Relaxed structures: Gd2CuO4

In Gd2CuO4, every Gd atom was replaced by Y or La. Each began in the structure of Gd2CuO4, and the atoms and the lattice relaxed within its symmetry.

Y2CuO4 (I4/mmm), held on the lattice of Gd2CuO4, relaxed in PBEsol (VASP):
{"group": "I4/mmm", "cell": {"a": 3.858, "c": 11.784}, "sites": [["Cu", "2a", 0, 0, 0], ["O", "4c", 0, 0.5, 0], ["O", "4d", 0, 0.5, 0.25], ["Y", "4e", 0, 0, 0.3476]]}
